Relaxed structures: TaMoSSe3

One point defect at a time was put into TaMoSSe3: S-on-Se antisite (site 1 of 3); Mo vacancy; H interstitial. The perfect cell has 24 atoms. Its lattice was held, and the atoms relaxed.

A neutral S-on-Se antisite (site 1 of 3) in TaMoSSe3 (P3m1), 24-atom cell, relaxed in PBE+D3(BJ) (VASP):
{"group": "P3m1", "cell": {"a": 6.64, "c": 12.507}, "sites": [["Mo", "1a", 0, 0, 0.7571], ["Mo", "3d", 0.5001, 0.0001, 0.7566], ["S", "1a", 0, 0, 0.3733], ["S", "1b", "1/3", "2/3", 0.876], ["S", "3d", 0.3338, 0.1669, 0.876], ["Se", "1a", 0, 0, 0.1094], ["Se", "1b", "1/3", "2/3", 0.6228], ["Se", "3d", 0.3325, 0.1662, 0.6227], ["Se", "3d", 0.5002, 0.0003, 0.3868], ["Se", "3d", 0.5002, 0.0004, 0.1124], ["Ta", "1b", "1/3", "2/3", 0.2493], ["Ta", "3d", 0.329, 0.1645, 0.2495]]}

A neutral Mo vacancy in TaMoSSe3 (P3m1), 24-atom cell, relaxed in PBE+D3(BJ) (VASP):
{"group": "P3m1", "cell": {"a": 6.64, "c": 12.507}, "sites": [["Mo", "3d", 0.5049, 0.0098, 0.7641], ["S", "1b", "1/3", "2/3", 0.8795], ["S", "3d", 0.3265, 0.1632, 0.8709], ["Se", "1a", 0, 0, 0.1112], ["Se", "1a", 0, 0, 0.3844], ["Se", "1b", "1/3", "2/3", 0.6317], ["Se", "3d", 0.0018, 0.5009, 0.3847], ["Se", "3d", 0.35, 0.175, 0.6212], ["Se", "3d", 0.5003, 0.0005, 0.1085], ["Ta", "1b", "1/3", "2/3", 0.2456], ["Ta", "3d", 0.3358, 0.1679, 0.2474]]}

A neutral H interstitial in TaMoSSe3 (P3m1), 24-atom cell, relaxed in PBE+D3(BJ) (VASP):
{"group": "P3m1", "cell": {"a": 6.64, "c": 12.507}, "sites": [["H", "1a", 0, 0, 0.2504], ["Mo", "1b", "1/3", "2/3", 0.7599], ["Mo", "3d", 0.3332, 0.1666, 0.7599], ["S", "1c", "2/3", "1/3", 0.879], ["S", "3d", 0.1666, 0.3333, 0.8791], ["Se", "1b", "1/3", "2/3", 0.1154], ["Se", "1b", "1/3", "2/3", 0.3855], ["Se", "1c", "2/3", "1/3", 0.6261], ["Se", "3d", 0.1667, 0.3334, 0.6259], ["Se", "3d", 0.3377, 0.1688, 0.1108], ["Se", "3d", 0.3377, 0.1689, 0.3901], ["Ta", "1c", "2/3", "1/3", 0.2501], ["Ta", "3d", 0.1633, 0.3267, 0.2503]]}
